Relaxed structures: Sr2AgGa3Al4

In Sr2AgGa3Al4, one Ag atom in 4 was replaced by Li or Cd. All runs used one cell of 40 atoms, in which the atoms and the lattice relaxed.

Sr2AgGa3Al4 (P-4m2), relaxed in r2SCAN:
{"group": "P-4m2", "cell": {"a": 4.364, "c": 11.134}, "sites": [["Ag", "1a", 0, 0, 0], ["Al", "1c", 0.5, 0.5, 0.5], ["Al", "1d", 0, 0, 0.5], ["Al", "2g", 0, 0.5, 0.8685], ["Ga", "1b", 0.5, 0.5, 0], ["Ga", "2g", 0, 0.5, 0.6362], ["Sr", "2g", 0, 0.5, 0.2501]]}

Sr2AgGa3Al4 (P-4m2), relaxed in PBEsol:
{"group": "P-4m2", "cell": {"a": 4.329, "c": 11.068}, "sites": [["Ag", "1a", 0, 0, 0], ["Al", "1c", 0.5, 0.5, 0.5], ["Al", "1d", 0, 0, 0.5], ["Al", "2g", 0, 0.5, 0.8682], ["Ga", "1b", 0.5, 0.5, 0], ["Ga", "2g", 0, 0.5, 0.6371], ["Sr", "2g", 0, 0.5, 0.2508]]}

Sr2AgGa3Al4 (P-4m2), relaxed in r2SCAN+SOC:
{"group": "P-4m2", "cell": {"a": 4.364, "c": 11.13}, "sites": [["Ag", "1a", 0, 0, 0], ["Al", "1c", 0.5, 0.5, 0.5], ["Al", "1d", 0, 0, 0.5], ["Al", "2g", 0, 0.5, 0.8686], ["Ga", "1b", 0.5, 0.5, 0], ["Ga", "2g", 0, 0.5, 0.6363], ["Sr", "2g", 0, 0.5, 0.25]]}

Sr2AgGa3Al4 (P-4m2), relaxed in HSE06:
{"group": "P-4m2", "cell": {"a": 4.37, "c": 11.209}, "sites": [["Ag", "1a", 0, 0, 0], ["Al", "1c", 0.5, 0.5, 0.5], ["Al", "1d", 0, 0, 0.5], ["Al", "2g", 0, 0.5, 0.8676], ["Ga", "1b", 0.5, 0.5, 0], ["Ga", "2g", 0, 0.5, 0.6367], ["Sr", "2g", 0, 0.5, 0.2506]]}

Li substituting for Ag in Sr2AgGa3Al4 (P-4m2), 1 in 4, relaxed in r2SCAN:
{"group": "I-4m2", "cell": {"a": 8.735, "c": 22.278}, "sites": [["Ag", "2b", 0, 0, 0.5], ["Ag", "4f", 0, 0.5, 0.5001], ["Al", "2c", 0, 0.5, 0.25], ["Al", "2d", 0, 0.5, 0.75], ["Al", "4e", 0, 0, 0.2503], ["Al", "8h", 0.2495, 0.2505, 0.25], ["Al", "8i", 0, 0.2495, 0.4356], ["Al", "8i", 0, 0.2547, 0.9331], ["Ga", "8g", 0.2445, 0.2445, 0], ["Ga", "8i", 0, 0.2501, 0.3186], ["Ga", "8i", 0, 0.2505, 0.8177], ["Li", "2a", 0, 0, 0], ["Sr", "8i", 0, 0.2486, 0.6253], ["Sr", "8i", 0, 0.2507, 0.1253]]}

Li substituting for Ag in Sr2AgGa3Al4 (P-4m2), 1 in 4, relaxed in PBEsol:
{"group": "I-4m2", "cell": {"a": 8.663, "c": 22.151}, "sites": [["Ag", "2b", 0, 0, 0.5], ["Ag", "4f", 0, 0.5, 0], ["Al", "2c", 0, 0.5, 0.25], ["Al", "2d", 0, 0.5, 0.75], ["Al", "4e", 0, 0, 0.2503], ["Al", "8h", 0.2495, 0.2505, 0.25], ["Al", "8i", 0, 0.2495, 0.4353], ["Al", "8i", 0, 0.254, 0.933], ["Ga", "8g", 0.245, 0.245, 0], ["Ga", "8i", 0, 0.2501, 0.3191], ["Ga", "8i", 0, 0.2504, 0.8181], ["Li", "2a", 0, 0, 0], ["Sr", "8i", 0, 0.2489, 0.6256], ["Sr", "8i", 0, 0.2506, 0.1257]]}

Li substituting for Ag in Sr2AgGa3Al4 (P-4m2), 1 in 4, relaxed in r2SCAN+SOC:
{"group": "I-4m2", "cell": {"a": 8.733, "c": 22.276}, "sites": [["Ag", "2b", 0, 0, 0.5], ["Ag", "4f", 0, 0.5, 0], ["Al", "2c", 0, 0.5, 0.25], ["Al", "2d", 0, 0.5, 0.75], ["Al", "4e", 0, 0, 0.2502], ["Al", "8h", 0.2495, 0.2505, 0.25], ["Al", "8i", 0, 0.2495, 0.4356], ["Al", "8i", 0, 0.2549, 0.9331], ["Ga", "8g", 0.2445, 0.2445, 0], ["Ga", "8i", 0, 0.2501, 0.3186], ["Ga", "8i", 0, 0.2505, 0.8177], ["Li", "2a", 0, 0, 0], ["Sr", "8i", 0, 0.2485, 0.6253], ["Sr", "8i", 0, 0.2507, 0.1253]]}

Li substituting for Ag in Sr2AgGa3Al4 (P-4m2), 1 in 4, relaxed in HSE06:
{"group": "I-4m2", "cell": {"a": 8.745, "c": 22.424}, "sites": [["Ag", "2b", 0, 0, 0.5], ["Ag", "4f", 0, 0.5, 0.5], ["Al", "2c", 0, 0.5, 0.25], ["Al", "2d", 0, 0.5, 0.75], ["Al", "4e", 0, 0, 0.2502], ["Al", "8h", 0.2496, 0.2504, 0.25], ["Al", "8i", 0, 0.2495, 0.4349], ["Al", "8i", 0, 0.2538, 0.9329], ["Ga", "8g", 0.2449, 0.2449, 0], ["Ga", "8i", 0, 0.2501, 0.3187], ["Ga", "8i", 0, 0.2504, 0.8179], ["Li", "2a", 0, 0, 0], ["Sr", "8i", 0, 0.2489, 0.6255], ["Sr", "8i", 0, 0.2507, 0.1256]]}

Cd substituting for Ag in Sr2AgGa3Al4 (P-4m2), 1 in 4, relaxed in r2SCAN:
{"group": "I-4m2", "cell": {"a": 8.743, "c": 22.327}, "sites": [["Ag", "2b", 0, 0, 0.5], ["Ag", "4f", 0, 0.5, 0.0014], ["Al", "2c", 0, 0.5, 0.25], ["Al", "2d", 0, 0.5, 0.75], ["Al", "4e", 0, 0, 0.2498], ["Al", "8h", 0.2498, 0.2502, 0.25], ["Al", "8i", 0, 0.2496, 0.4336], ["Al", "8i", 0, 0.2586, 0.9329], ["Cd", "2a", 0, 0, 0], ["Ga", "8g", 0.2482, 0.2482, 0.5], ["Ga", "8i", 0, 0.2501, 0.3178], ["Ga", "8i", 0, 0.2503, 0.8176], ["Sr", "8i", 0, 0.248, 0.6259], ["Sr", "8i", 0, 0.2496, 0.1253]]}

Cd substituting for Ag in Sr2AgGa3Al4 (P-4m2), 1 in 4, relaxed in PBEsol:
{"group": "I-4m2", "cell": {"a": 8.67, "c": 22.206}, "sites": [["Ag", "2b", 0, 0, 0.5], ["Ag", "4f", 0, 0.5, 0.0016], ["Al", "2c", 0, 0.5, 0.25], ["Al", "2d", 0, 0.5, 0.75], ["Al", "4e", 0, 0, 0.2498], ["Al", "8h", 0.2499, 0.2501, 0.25], ["Al", "8i", 0, 0.2493, 0.4334], ["Al", "8i", 0, 0.2591, 0.9328], ["Cd", "2a", 0, 0, 0], ["Ga", "8g", 0.2482, 0.2482, 0.5], ["Ga", "8i", 0, 0.2501, 0.3182], ["Ga", "8i", 0, 0.2503, 0.8181], ["Sr", "8i", 0, 0.2481, 0.6261], ["Sr", "8i", 0, 0.2494, 0.1255]]}

Cd substituting for Ag in Sr2AgGa3Al4 (P-4m2), 1 in 4, relaxed in r2SCAN+SOC:
{"group": "I-4m2", "cell": {"a": 8.742, "c": 22.322}, "sites": [["Ag", "2b", 0, 0, 0.5], ["Ag", "4f", 0, 0.5, 0.0014], ["Al", "2c", 0, 0.5, 0.25], ["Al", "2d", 0, 0.5, 0.75], ["Al", "4e", 0, 0, 0.2498], ["Al", "8h", 0.2498, 0.2502, 0.25], ["Al", "8i", 0, 0.2496, 0.4337], ["Al", "8i", 0, 0.2586, 0.9329], ["Cd", "2a", 0, 0, 0], ["Ga", "8g", 0.2482, 0.2482, 0.5], ["Ga", "8i", 0, 0.2501, 0.3178], ["Ga", "8i", 0, 0.2503, 0.8176], ["Sr", "8i", 0, 0.248, 0.6258], ["Sr", "8i", 0, 0.2496, 0.1252]]}

Cd substituting for Ag in Sr2AgGa3Al4 (P-4m2), 1 in 4, relaxed in HSE06:
{"group": "I-4m2", "cell": {"a": 8.757, "c": 22.476}, "sites": [["Ag", "2b", 0, 0, 0.5], ["Ag", "4f", 0, 0.5, 0.0015], ["Al", "2c", 0, 0.5, 0.25], ["Al", "2d", 0, 0.5, 0.75], ["Al", "4e", 0, 0, 0.2498], ["Al", "8h", 0.2499, 0.2501, 0.25], ["Al", "8i", 0, 0.2496, 0.4331], ["Al", "8i", 0, 0.2589, 0.9324], ["Cd", "2a", 0, 0, 0], ["Ga", "8g", 0.2482, 0.2482, 0.5], ["Ga", "8i", 0, 0.2501, 0.3178], ["Ga", "8i", 0, 0.2504, 0.8178], ["Sr", "8i", 0, 0.248, 0.6262], ["Sr", "8i", 0, 0.2496, 0.1257]]}
